Relaxed structures: AlB3N4

In AlB3N4, every Al atom was replaced by Sc, In or Sb. Each began in the structure of AlB3N4, and the atoms and the lattice relaxed within its symmetry.

AlB3N4 (Amm2), unstable to distortion according to a learned potential, relaxed in rVV10:
{"group": "Amm2", "cell": {"a": 2.651, "b": 13.178, "c": 9.426}, "sites": [["Al", "2a", 0, 0, 0.4344], ["Al", "2b", 0.5, 0, 0.1513], ["B", "2a", 0, 0, 0.8986], ["B", "2b", 0.5, 0, 0.6822], ["B", "4d", 0, 0.2486, 0.252], ["B", "4e", 0.5, 0.2492, 0.0018], ["N", "2a", 0, 0, 0.0437], ["N", "2a", 0, 0, 0.6156], ["N", "2b", 0.5, 0, 0.3283], ["N", "2b", 0.5, 0, 0.8296], ["N", "4d", 0, 0.2486, 0.4189], ["N", "4e", 0.5, 0.2474, 0.1688]]}

ScB3N4 (Amm2), unstable to distortion according to a learned potential, relaxed in rVV10:
{"group": "Amm2", "cell": {"a": 2.674, "b": 11.779, "c": 10.276}, "sites": [["B", "2a", 0, 0, 0.8874], ["B", "2b", 0.5, 0, 0.6907], ["B", "4d", 0, 0.2387, 0.2486], ["B", "4e", 0.5, 0.2488, 0.9984], ["N", "2a", 0, 0, 0.0201], ["N", "2a", 0, 0, 0.6339], ["N", "2b", 0.5, 0, 0.326], ["N", "2b", 0.5, 0, 0.8262], ["N", "4d", 0, 0.2415, 0.4249], ["N", "4e", 0.5, 0.2367, 0.1734], ["Sc", "2a", 0, 0, 0.4468], ["Sc", "2b", 0.5, 0, 0.1449]]}

ScB3N4 (Amm2), held on the lattice of AlB3N4, relaxed in rVV10:
{"group": "Amm2", "cell": {"a": 2.651, "b": 13.178, "c": 9.427}, "sites": [["B", "2a", 0, 0, 0.8816], ["B", "2b", 0.5, 0, 0.6849], ["B", "4d", 0, 0.2441, 0.2543], ["B", "4e", 0.5, 0.2495, 0.0039], ["N", "2a", 0, 0, 0.0203], ["N", "2a", 0, 0, 0.6364], ["N", "2b", 0.5, 0, 0.3275], ["N", "2b", 0.5, 0, 0.8264], ["N", "4d", 0, 0.2452, 0.4212], ["N", "4e", 0.5, 0.2431, 0.1708], ["Sc", "2a", 0, 0, 0.4471], ["Sc", "2b", 0.5, 0, 0.142]]}
